Tetragonal WHfO4 from first principles

WHfO4 was modelled from WSnO4 (Pnna) by replacing Sn by Hf.

Structure relaxed by PBEsol in the program Quantum ESPRESSO. Relaxed separately: the machine-learned potential CHGNet 0.3.0.

Computing times, on virtual CPUs of a shared Intel Xeon server
Method | k-points | One run
PBEsol (Quantum ESPRESSO) | 5×3×6 | 3.6 min on 16 CPUs
r2SCAN (VASP) | 5×3×6 | not given
rMS-RPBEl (VASP) | 5×3×6 | not given
HSE06 (VASP) | 3×2×3 | not given
CHGNet 0.3.0 | n/a | under 1 s on 1 CPU
One run is the wall time to compute the 24-atom cell from scratch, at fixed geometry with those k-points, plus any analysis of its bands, orbitals and charges, which differs between methods.

An atom moved by 1.0 Å as the cell relaxed, so its bonds may not be those that it was built with. The density of states is a broadened average over interpolated bands, and can be 20% or more from the value at the Fermi level itself. A review of the runs doubts the band gap and density of states, as a missing or small moment may come from starting with too little spin, or none.

Tetragonal, P4/nbm (No. 125, origin choice 1), with a = 5.008 Å, c = 4.870 Å
O 8m (0.249, 0.251, 0.260)
Hf 2c (0, 1/2, 0)
W 2b (0, 0, 1/2)

Formation energy (eV/atom): PBEsol gives −2.507
Volume per atom (Å³): PBEsol gives 10.18, CHGNet 0.3.0 gives 11.24
Density of states within 0.4 eV of E_F (states/eV per atom): PBEsol gives 0.61

It has no band gap in PBEsol, and the states at the Fermi level are mainly W d.

At 0 K, CHGNet 0.3.0 finds it unstable, with imaginary vibration at the zone centre (down to 118i cm⁻¹).